Relaxed structures: Sr4Mg3Zn2

The outermost plane of Zn on both faces of a (110) film of Sr4Mg3Zn2 was replaced by Ga, Cd or In. The film has 18 atoms in its cell. They relaxed, at the in-plane lattice that an earlier step gave it.

A (110) film of Sr4Mg3Zn2, about 8 Å thick (on the ordered crystal's own axes), relaxed in PBEsol:
18
Lattice="7.9621 0.0001 0 -2.7025 8.509 0 0 0 20.8408" pbc="T T F"
Sr 2.9 7.683 6.57
Zn -1.858 7.382 6.957
Sr -0.045 4.681 7.222
Mg 5.066 2.463 7.969
Mg -0.026 1.146 8.319
Mg 0.11 8.347 8.603
Sr 4.955 5.886 9.483
Zn -0.984 3.341 9.973
Sr 2.345 3.006 10.102
Sr 5.617 0.425 10.739
Zn 0.984 0.089 10.868
Sr 0.304 6.053 11.358
Mg 5.15 3.592 12.238
Mg 0.026 2.284 12.521
Mg 2.896 0.967 12.872
Sr 5.305 7.258 13.619
Zn -0.845 4.557 13.884
Sr 2.36 4.257 14.27

A (110) film of Sr4Mg3Zn2, about 8 Å thick (on the ordered crystal's own axes), with Ga for the outermost Zn, relaxed in PBEsol:
18
Lattice="7.9621 0.0001 0 -2.7025 8.509 0 0 0 20.7015" pbc="T T F"
Sr -0.733 5.52 6.824
Sr 3.389 6.996 7.069
Mg -0.021 1.82 7.5
Mg 3.064 0.422 7.696
Mg 4.749 3.069 7.721
Ga -2.045 8.015 8.823
Zn -0.927 3.669 9.324
Sr 1.996 2.577 10.291
Sr 0.557 6.45 10.259
Sr 5.966 0.854 10.41
Sr 4.703 5.49 10.442
Zn -1.776 8.27 11.378
Ga -0.657 3.924 11.878
Mg 3.214 0.361 12.98
Mg 4.899 3.008 13.005
Mg 0.021 1.61 13.201
Sr 1.871 4.944 13.633
Sr -1.969 6.419 13.878

A (110) film of Sr4Mg3Zn2, about 8 Å thick (on the ordered crystal's own axes), with Cd for the outermost Zn, relaxed in PBEsol:
18
Lattice="7.9621 0.0001 0 -2.7025 8.509 0 0 0 20.7015" pbc="T T F"
Sr 2.775 7.851 6.408
Cd -1.74 7.438 6.554
Sr 0.137 4.632 7.16
Mg 5.08 2.551 7.89
Mg -0.029 1.144 8.251
Mg 0.097 8.281 8.622
Sr 4.974 5.933 9.283
Zn -0.948 3.363 9.887
Sr 2.367 2.983 10.066
Sr 5.595 0.447 10.636
Zn 0.948 0.067 10.814
Sr 0.286 6.007 11.418
Mg 5.163 3.658 12.079
Mg 0.029 2.286 12.451
Mg 2.882 0.88 12.812
Sr 5.123 7.307 13.542
Cd -0.962 4.501 14.148
Sr 2.484 4.088 14.293

A (110) film of Sr4Mg3Zn2, about 8 Å thick (on the ordered crystal's own axes), with In for the outermost Zn, relaxed in PBEsol:
18
Lattice="7.9621 0.0001 0 -2.7025 8.509 0 0 0 20.7015" pbc="T T F"
Sr 2.791 7.866 6.409
In -1.778 7.426 6.573
Sr 0.123 4.683 7.18
Mg 5.072 2.577 7.914
Mg -0.015 1.162 8.202
Mg 0.107 8.301 8.605
Sr 4.925 5.904 9.338
Zn -0.943 3.361 9.886
Sr 2.352 2.961 10.08
Sr 5.61 0.469 10.621
Zn 0.943 0.069 10.816
Sr 0.335 6.035 11.363
Mg 5.152 3.639 12.097
Mg 0.015 2.268 12.499
Mg 2.89 0.853 12.787
Sr 5.137 7.256 13.522
In -0.924 4.513 14.128
Sr 2.469 4.074 14.292
